Relaxed structures: HfNbTi2O8

In HfNbTi2O8, one O atom in 16 (site 2 of 4) was replaced by N or P. All runs used one cell of 24 atoms, in which the atoms and the lattice relaxed.

N substituting for O (site 2 of 4) in HfNbTi2O8 (Cmm2), 1 in 16, spin-polarized, relaxed in PBEsol (VASP):
24
Lattice="6.623 0 0.0005 0 -6.68 0 -3.312 3.34 -6.0831" pbc="T T T"
O -2.005 -3.34 -5.989
Nb 0.122 -3.34 -6.045
N 2.012 -3.34 -6.018
O -1.318 0 -6.01
O 1.305 0 -6.031
Nb 3.284 0 -6.042
Ti 3.287 -3.34 -4.6
O 3.33 -1.299 -4.551
O 3.33 1.299 -4.551
O -0.029 -2.021 -4.544
Ti -0.035 0 -4.521
O -0.029 2.021 -4.544
O 1.333 0 -3.166
Ti -0.044 -3.34 -3.073
O 1.978 -3.34 -3.126
O 4.649 -3.34 -3.063
O -1.313 0 -3.093
Ti 3.319 0 -3.057
Hf 3.269 -3.34 -1.567
O 3.262 -5.408 -1.539
O 0.031 -4.606 -1.527
O 0.031 -2.074 -1.527
O 3.262 -1.271 -1.539
Hf 0.078 0 -1.519

P substituting for O (site 2 of 4) in HfNbTi2O8 (Cmm2), 1 in 16, spin-polarized, relaxed in PBEsol (VASP):
24
Lattice="6.6306 -0.0992 -0.0307 0.094 -6.5421 -0.0243 -3.336 3.2976 -6.2332" pbc="T T T"
O 1.23 0.097 -6.252
Nb 3.193 -0.303 -6.21
O -1.944 -3.336 -6.069
O -1.355 0.038 -6.136
Nb -0.123 2.885 -6.134
O -0.141 -2.055 -4.7
O 3.288 1.194 -4.706
Ti 3.425 -3.376 -4.573
Ti -0.071 -0.115 -4.646
O 3.608 -1.333 -4.523
O -0.015 1.939 -4.514
O 1.414 -0.215 -3.499
O 2.046 -3.215 -3.292
Ti 3.506 0.023 -3.199
Ti -0.008 -3.072 -3.076
O -1.192 0.067 -3.085
O 4.671 -3.456 -3.003
O 2.808 -5.483 -1.688
O 0.347 -4.409 -1.709
Hf 0.558 0.07 -1.71
Hf 3.148 -3.452 -1.578
O 3.186 -1.343 -1.612
O 0.072 -1.976 -1.516
P 5.378 -5.904 -0.163
